Trigonal GaY2N3 from first principles

This crystal was derived from GaAl2N3 (P3m1; itself made from AlN by substitution) by replacing Al by Y.

PBEsol: plane-wave DFT (VASP), gave the structure
G0W0@PBE: many-body GW (VASP), at the PBEsol geometry
PET-OMAD-S: machine-learned potential, relaxed for itself
MS2: meta-GGA DFT (GPAW), at the PBEsol geometry

Computing times, on virtual CPUs of a shared server
Method | k-points | One run
PBEsol (VASP) | 9×9×3 | not given
MS2 (GPAW) | 9×9×3 | 3.2 min on 2 CPUs
HSE06@PBE (GPAW) | 5×5×2 | 67 s on 2 CPUs
G0W0@PBE (VASP) | 4×4×2 | not given
PET-OMAD-S | n/a | under 1 s on 1 CPU
One run is the wall time to compute the 6-atom cell from scratch, at fixed geometry with those k-points, plus any analysis of its bands, orbitals and charges, which differs between methods.

The G0W0@PBE k-mesh misses a band edge, which was reached by a step of 0.15 eV along the PBEsol bands.

{"space_group": "P3m1 (No. 156)", "abc_angstrom": [3.536, 3.536, 8.71], "angles": [90, 90, 120], "sites": [["N", "1c", 0.6667, 0.3333, 0.9386], ["N", "1b", 0.3333, 0.6667, 0.5803], ["N", "1a", 0, 0, 0.2277], ["Y", "1c", 0.6667, 0.3333, 0.677], ["Y", "1b", 0.3333, 0.6667, 0.3201], ["Ga", "1a", 0, 0, 0.0064]]}

Y has 4 N at 2.19 to 2.28 Å; Ga has 4 N at 1.93 to 2.13 Å.

Property | Method and value
Band gap (eV) | PBEsol gives 0.94, G0W0@PBE gives 1.65, MS2 gives 1.12
Formation energy (eV/atom) | PBEsol gives −1.100, PET-OMAD-S gives −1.108
Volume per atom (Å³) | PBEsol gives 15.72, PET-OMAD-S gives 15.72
Mean static permittivity | PBEsol gives 14.0
Bulk modulus (GPa) | PBEsol gives 123, PET-OMAD-S gives 124
Harmonic-mean electron mass (m_e) | PBEsol gives 0.197

In PBEsol the gap is indirect; the valence edge is mainly N p and Y p; the conduction edge is mainly N s and Ga s.

At 0 K, PBEsol finds no imaginary vibration at the zone centre.